Relaxed structures: Ti2Ta2AlC3

The amount of O in Ti2Ta2AlC3 was varied, by putting it in place of one C atom (site 4 of 6) in cells of 64 and 16 atoms. In each cell the atoms and the lattice relaxed.

Ti2Ta2AlC3 (P3m1), relaxed in PBEsol:
{"group": "P3m1", "cell": {"a": 3.08, "c": 23.699}, "sites": [["Al", "1a", 0, 0, 0.7468], ["Al", "1c", "2/3", "1/3", 0.254], ["C", "1a", 0, 0, 0.1082], ["C", "1a", 0, 0, 0.3974], ["C", "1b", "1/3", "2/3", 0.5023], ["C", "1b", "1/3", "2/3", 0.9986], ["C", "1c", "2/3", "1/3", 0.6077], ["C", "1c", "2/3", "1/3", 0.8869], ["Ta", "1a", 0, 0, 0.9419], ["Ta", "1b", "1/3", "2/3", 0.1598], ["Ta", "1b", "1/3", "2/3", 0.3476], ["Ta", "1c", "2/3", "1/3", 0.0537], ["Ti", "1a", 0, 0, 0.5516], ["Ti", "1b", "1/3", "2/3", 0.652], ["Ti", "1b", "1/3", "2/3", 0.8405], ["Ti", "1c", "2/3", "1/3", 0.4512]]}

Ti2Ta2AlC3 (P3m1), relaxed in r2SCAN+SOC:
{"group": "P3m1", "cell": {"a": 3.095, "c": 23.849}, "sites": [["Al", "1a", 0, 0, 0.7472], ["Al", "1c", "2/3", "1/3", 0.2535], ["C", "1a", 0, 0, 0.1081], ["C", "1a", 0, 0, 0.3964], ["C", "1b", "1/3", "2/3", 0.502], ["C", "1b", "1/3", "2/3", 0.999], ["C", "1c", "2/3", "1/3", 0.608], ["C", "1c", "2/3", "1/3", 0.8876], ["Ta", "1a", 0, 0, 0.9423], ["Ta", "1b", "1/3", "2/3", 0.1599], ["Ta", "1b", "1/3", "2/3", 0.3467], ["Ta", "1c", "2/3", "1/3", 0.0539], ["Ti", "1a", 0, 0, 0.5514], ["Ti", "1b", "1/3", "2/3", 0.6524], ["Ti", "1b", "1/3", "2/3", 0.841], ["Ti", "1c", "2/3", "1/3", 0.4505]]}

Ti2Ta2AlC3 (P3m1), relaxed in HSE06:
{"group": "P3m1", "cell": {"a": 3.086, "c": 23.766}, "sites": [["Al", "1a", 0, 0, 0.747], ["Al", "1c", "2/3", "1/3", 0.2538], ["C", "1a", 0, 0, 0.1079], ["C", "1a", 0, 0, 0.3975], ["C", "1b", "1/3", "2/3", 0.5025], ["C", "1b", "1/3", "2/3", 0.9987], ["C", "1c", "2/3", "1/3", 0.608], ["C", "1c", "2/3", "1/3", 0.8869], ["Ta", "1a", 0, 0, 0.9421], ["Ta", "1b", "1/3", "2/3", 0.1598], ["Ta", "1b", "1/3", "2/3", 0.3474], ["Ta", "1c", "2/3", "1/3", 0.0536], ["Ti", "1a", 0, 0, 0.5511], ["Ti", "1b", "1/3", "2/3", 0.6521], ["Ti", "1b", "1/3", "2/3", 0.8409], ["Ti", "1c", "2/3", "1/3", 0.4507]]}

Ti2Ta2AlC3 (P3m1), relaxed in HSE03:
{"group": "P3m1", "cell": {"a": 3.088, "c": 23.781}, "sites": [["Al", "1a", 0, 0, 0.747], ["Al", "1c", "2/3", "1/3", 0.2538], ["C", "1a", 0, 0, 0.1079], ["C", "1a", 0, 0, 0.3974], ["C", "1b", "1/3", "2/3", 0.5024], ["C", "1b", "1/3", "2/3", 0.9987], ["C", "1c", "2/3", "1/3", 0.608], ["C", "1c", "2/3", "1/3", 0.8869], ["Ta", "1a", 0, 0, 0.9422], ["Ta", "1b", "1/3", "2/3", 0.1597], ["Ta", "1b", "1/3", "2/3", 0.3474], ["Ta", "1c", "2/3", "1/3", 0.0536], ["Ti", "1a", 0, 0, 0.5512], ["Ti", "1b", "1/3", "2/3", 0.652], ["Ti", "1b", "1/3", "2/3", 0.841], ["Ti", "1c", "2/3", "1/3", 0.4508]]}

O substituting for C (site 4 of 6) in Ti2Ta2AlC3 (P3m1), 4.17% O, relaxed in r2SCAN:
{"group": "P3m1", "cell": {"a": 6.199, "c": 23.831}, "sites": [["Al", "1b", "1/3", "2/3", 0.7468], ["Al", "1c", "2/3", "1/3", 0.2537], ["Al", "3d", 0.1667, 0.3334, 0.2534], ["Al", "3d", 0.3304, 0.1652, 0.7471], ["C", "1a", 0, 0, 0.5019], ["C", "1b", "1/3", "2/3", 0.1102], ["C", "1b", "1/3", "2/3", 0.3962], ["C", "1c", "2/3", "1/3", 0.608], ["C", "1c", "2/3", "1/3", 0.8857], ["C", "3d", 0.1658, 0.3316, 0.8884], ["C", "3d", 0.1667, 0.3335, 0.6078], ["C", "3d", 0.3321, 0.166, 0.1077], ["C", "3d", 0.3332, 0.1666, 0.3963], ["C", "3d", 0.5, 0, 0.5019], ["C", "3d", 0.5002, 0.0004, 0.999], ["O", "1a", 0, 0, 0.0002], ["Ta", "1a", 0, 0, 0.1591], ["Ta", "1a", 0, 0, 0.3465], ["Ta", "1b", "1/3", "2/3", 0.9435], ["Ta", "1c", "2/3", "1/3", 0.0534], ["Ta", "3d", 0, 0.5, 0.1595], ["Ta", "3d", 0.1743, 0.3486, 0.0558], ["Ta", "3d", 0.3484, 0.1742, 0.9409], ["Ta", "3d", 0.5, 0.0001, 0.3465], ["Ti", "1a", 0, 0, 0.6523], ["Ti", "1a", 0, 0, 0.8419], ["Ti", "1b", "1/3", "2/3", 0.5514], ["Ti", "1c", "2/3", "1/3", 0.4505], ["Ti", "3d", 0.002, 0.501, 0.841], ["Ti", "3d", 0.1666, 0.3333, 0.4505], ["Ti", "3d", 0.3333, 0.1667, 0.5514], ["Ti", "3d", 0.5001, 0.0001, 0.6524]]}

O substituting for C (site 4 of 6) in Ti2Ta2AlC3 (P3m1), 4.17% O, relaxed in PBEsol:
{"group": "P3m1", "cell": {"a": 6.168, "c": 23.681}, "sites": [["Al", "1b", "1/3", "2/3", 0.7464], ["Al", "1c", "2/3", "1/3", 0.2541], ["Al", "3d", 0.1666, 0.3331, 0.2538], ["Al", "3d", 0.3312, 0.1656, 0.7467], ["C", "1a", 0, 0, 0.5021], ["C", "1b", "1/3", "2/3", 0.1097], ["C", "1b", "1/3", "2/3", 0.3971], ["C", "1c", "2/3", "1/3", 0.6076], ["C", "1c", "2/3", "1/3", 0.8857], ["C", "3d", 0.1661, 0.3321, 0.8876], ["C", "3d", 0.1667, 0.3334, 0.6075], ["C", "3d", 0.3326, 0.1663, 0.108], ["C", "3d", 0.3333, 0.1666, 0.3972], ["C", "3d", 0.5, 0, 0.5021], ["C", "3d", 0.5002, 0.0003, 0.9987], ["O", "1a", 0, 0, 0.9997], ["Ta", "1a", 0, 0, 0.1591], ["Ta", "1a", 0, 0, 0.3474], ["Ta", "1b", "1/3", "2/3", 0.9432], ["Ta", "1c", "2/3", "1/3", 0.0532], ["Ta", "3d", 0.0002, 0.5001, 0.1594], ["Ta", "3d", 0.1731, 0.3463, 0.0555], ["Ta", "3d", 0.3457, 0.1729, 0.9406], ["Ta", "3d", 0.5, 0.0001, 0.3473], ["Ti", "1a", 0, 0, 0.6519], ["Ti", "1a", 0, 0, 0.8414], ["Ti", "1b", "1/3", "2/3", 0.5515], ["Ti", "1c", "2/3", "1/3", 0.451], ["Ti", "3d", 0.0017, 0.5008, 0.8409], ["Ti", "3d", 0.1667, 0.3333, 0.451], ["Ti", "3d", 0.3333, 0.1667, 0.5515], ["Ti", "3d", 0.5001, 0.0001, 0.6519]]}

O substituting for C (site 4 of 6) in Ti2Ta2AlC3 (P3m1), 4.17% O, relaxed in r2SCAN+SOC:
{"group": "P3m1", "cell": {"a": 6.197, "c": 23.834}, "sites": [["Al", "1b", "1/3", "2/3", 0.7468], ["Al", "1c", "2/3", "1/3", 0.2537], ["Al", "3d", 0.1667, 0.3334, 0.2534], ["Al", "3d", 0.3304, 0.1652, 0.7472], ["C", "1a", 0, 0, 0.5018], ["C", "1b", "1/3", "2/3", 0.1103], ["C", "1b", "1/3", "2/3", 0.3962], ["C", "1c", "2/3", "1/3", 0.6079], ["C", "1c", "2/3", "1/3", 0.8857], ["C", "3d", 0.1658, 0.3316, 0.8885], ["C", "3d", 0.1667, 0.3334, 0.6078], ["C", "3d", 0.332, 0.166, 0.1077], ["C", "3d", 0.3332, 0.1666, 0.3962], ["C", "3d", 0.5, 0, 0.5018], ["C", "3d", 0.5002, 0.0004, 0.999], ["O", "1a", 0, 0, 0.0002], ["Ta", "1a", 0, 0, 0.1592], ["Ta", "1a", 0, 0, 0.3465], ["Ta", "1b", "1/3", "2/3", 0.9436], ["Ta", "1c", "2/3", "1/3", 0.0535], ["Ta", "3d", 0.1744, 0.3488, 0.0559], ["Ta", "3d", 0.3483, 0.1742, 0.9409], ["Ta", "3d", 0.5, 0.0001, 0.3465], ["Ta", "3d", 0.5, 0.0001, 0.1595], ["Ti", "1a", 0, 0, 0.6522], ["Ti", "1a", 0, 0, 0.8419], ["Ti", "1b", "1/3", "2/3", 0.5514], ["Ti", "1c", "2/3", "1/3", 0.4505], ["Ti", "3d", 0.002, 0.501, 0.8411], ["Ti", "3d", 0.1666, 0.3333, 0.4504], ["Ti", "3d", 0.3333, 0.1667, 0.5513], ["Ti", "3d", 0.5, 0.0001, 0.6523]]}

O substituting for C (site 4 of 6) in Ti2Ta2AlC3 (P3m1), 4.17% O, relaxed in HSE06:
{"group": "P3m1", "cell": {"a": 6.178, "c": 23.744}, "sites": [["Al", "1b", "1/3", "2/3", 0.7467], ["Al", "1c", "2/3", "1/3", 0.2539], ["Al", "3d", 0.1667, 0.3334, 0.2536], ["Al", "3d", 0.3307, 0.1654, 0.747], ["C", "1a", 0, 0, 0.5023], ["C", "1b", "1/3", "2/3", 0.1097], ["C", "1b", "1/3", "2/3", 0.3972], ["C", "1c", "2/3", "1/3", 0.6081], ["C", "1c", "2/3", "1/3", 0.8851], ["C", "3d", 0.1659, 0.3318, 0.8876], ["C", "3d", 0.1667, 0.3335, 0.608], ["C", "3d", 0.3323, 0.1662, 0.1075], ["C", "3d", 0.3332, 0.1666, 0.3973], ["C", "3d", 0.5, 0.0001, 0.5023], ["C", "3d", 0.5002, 0.0004, 0.9987], ["O", "1a", 0, 0, 0.9998], ["Ta", "1a", 0, 0, 0.1589], ["Ta", "1a", 0, 0, 0.3471], ["Ta", "1b", "1/3", "2/3", 0.9433], ["Ta", "1c", "2/3", "1/3", 0.0532], ["Ta", "3d", 0.0004, 0.5002, 0.1592], ["Ta", "3d", 0.1738, 0.3476, 0.0555], ["Ta", "3d", 0.348, 0.174, 0.9407], ["Ta", "3d", 0.5001, 0.0001, 0.3471], ["Ti", "1a", 0, 0, 0.6522], ["Ti", "1a", 0, 0, 0.8416], ["Ti", "1b", "1/3", "2/3", 0.5514], ["Ti", "1c", "2/3", "1/3", 0.4507], ["Ti", "3d", 0.0016, 0.5008, 0.8409], ["Ti", "3d", 0.1667, 0.3333, 0.4507], ["Ti", "3d", 0.3333, 0.1667, 0.5513], ["Ti", "3d", 0.5001, 0.0003, 0.6522]]}

O substituting for C (site 4 of 6) in Ti2Ta2AlC3 (P3m1), 16.7% O, relaxed in r2SCAN:
16
Lattice="3.0926 0 0 -1.5463 2.6783 0 0 0 24.0424" pbc="T T T"
Ta 1.546 0.893 1.534
C 0 0 2.669
Ta 0 1.786 3.885
Al 1.546 0.893 6.142
Ta 0 1.786 8.354
C 0 0 9.542
Ti 1.546 0.893 10.837
C 0 1.786 12.06
Ti 0 0 13.244
C 1.546 0.893 14.586
Ti 0 1.786 15.653
Al 0 0 17.907
Ti 0 1.786 20.185
C 1.546 0.893 21.285
Ta 0 0 22.494
O 0 1.786 23.981

O substituting for C (site 4 of 6) in Ti2Ta2AlC3 (P3m1), 16.7% O, relaxed in PBEsol:
16
Lattice="3.0767 0 0 -1.5384 2.6645 0 0 0 23.892" pbc="T T T"
Ta 1.538 0.888 1.502
C 0 0 2.657
Ta 0 1.776 3.857
Al 1.538 0.888 6.112
Ta 0 1.776 8.32
C 0 0 9.504
Ti 1.538 0.888 10.782
C 0 1.776 11.991
Ti 0 0 13.164
C 1.538 0.888 14.488
Ti 0 1.776 15.546
Al 0 0 17.786
Ti 0 1.776 20.053
C 1.538 0.888 21.138
Ta 0 0 22.353
O 0 1.776 23.83

O substituting for C (site 4 of 6) in Ti2Ta2AlC3 (P3m1), 16.7% O, relaxed in r2SCAN+SOC:
16
Lattice="3.0916 0 0 -1.5458 2.6774 0 0 0 24.0508" pbc="T T T"
Ta 1.546 0.892 1.538
C 0 0 2.673
Ta 0 1.785 3.89
Al 1.546 0.892 6.146
Ta 0 1.785 8.356
C 0 0 9.545
Ti 1.546 0.892 10.839
C 0 1.785 12.064
Ti 0 0 13.248
C 1.546 0.892 14.59
Ti 0 1.785 15.656
Al 0 0 17.912
Ti 0 1.785 20.189
C 1.546 0.892 21.291
Ta 0 0 22.498
O 0 1.785 23.995

O substituting for C (site 4 of 6) in Ti2Ta2AlC3 (P3m1), 16.7% O, relaxed in HSE06:
16
Lattice="3.0834 0 0 -1.5417 2.6703 0 0 0 23.9555" pbc="T T T"
Ta 1.542 0.89 1.525
C 0 0 2.659
Ta 0 1.78 3.854
Al 1.542 0.89 6.123
Ta 0 1.78 8.335
C 0 0 9.529
Ti 1.542 0.89 10.798
C 0 1.78 12.024
Ti 0 0 13.189
C 1.542 0.89 14.531
Ti 0 1.78 15.587
Al 0 0 17.836
Ti 0 1.78 20.114
C 1.542 0.89 21.193
Ta 0 0 22.416
O 0 1.78 23.907

O substituting for C (site 4 of 6) in Ti2Ta2AlC3 (P3m1), 16.7% O, relaxed in HSE03:
16
Lattice="3.0852 0 0 -1.5426 2.6719 0 0 0 23.972" pbc="T T T"
Ta 1.543 0.891 1.525
C 0 0 2.661
Ta 0 1.781 3.857
Al 1.543 0.891 6.128
Ta 0 1.781 8.343
C 0 0 9.535
Ti 1.543 0.891 10.808
C 0 1.781 12.032
Ti 0 0 13.198
C 1.543 0.891 14.541
Ti 0 1.781 15.596
Al 0 0 17.849
Ti 0 1.781 20.129
C 1.543 0.891 21.209
Ta 0 0 22.431
O 0 1.781 23.92
